Computed properties of Pt3TeO2Se3 (Cm)

This crystal was built from Pt3TeS2Se3 (Cm; itself made from PtSe2 by substitution) by replacing S by O.

The geometry is from r2SCAN+rVV10 (our DFT code, 500 eV cutoff) under symmetry constraints. Single-point runs followed with the hybrid HSE06 (VASP) and rMGGAC (VASP). Values from rVV10 (our DFT code) follow a separate relaxation.

Computing times, on virtual CPUs of a shared AMD EPYC server
Method | k-points | One run
r2SCAN+rVV10 (our DFT code) | 8×8×4 | 3.1 min on 1 CPU
rVV10 (our DFT code) | 8×8×4 | 2.3 min on 1 CPU
rMGGAC (VASP) | 8×8×4 | not given
HSE06 (VASP) | 5×5×2 | not given
One run is the wall time to compute the 9-atom cell from scratch, at fixed geometry with those k-points, plus any analysis of its bands, orbitals and charges, which differs between methods.

Spin-orbit coupling is left out of the properties listed below, though the crystal holds Pt and Te. rMGGAC is the meta-GGA MGGAC with a revised correlation, which also depends on the kinetic energy density.

The crystal is monoclinic (Cm). Its primitive cell in POSCAR format:
Pt3TeO2Se3
1.0
-1.7879 -6.2133 -0.1084
1.7879 -6.2133 -0.1084
0 1.0131 7.7349
O Se Te Pt
2 3 1 3
Direct
0.8309 0.8309 0.8623
0.4988 0.4988 0.8193
0.1839 0.1839 0.1076
0.1496 0.1496 0.5518
0.4708 0.4708 0.179
0.8691 0.8691 0.4767
0.9911 0.9911 0.9797
0.3404 0.3404 0.696
0.6654 0.6654 0.3276

Property | Method and value
Band gap (eV) | r2SCAN+rVV10 gives 0.50, HSE06 gives 0.98, rVV10 gives 0.17, rMGGAC gives 0.74
Formation energy (eV/atom) | r2SCAN+rVV10 gives −0.393, rVV10 gives −0.353
Volume per atom (Å³) | r2SCAN+rVV10 gives 19.05, rVV10 gives 19.72
Bulk modulus (GPa) | rVV10 gives 49
Harmonic-mean electron mass (m_e) | r2SCAN+rVV10 gives 0.576
Harmonic-mean hole mass (m_e) | r2SCAN+rVV10 gives 0.60
Shear modulus (GPa) | rVV10 gives 28

In r2SCAN+rVV10 the gap is indirect; the valence edge is mainly O p and Se p.

At 0 K, r2SCAN+rVV10 finds no imaginary vibration at the zone centre.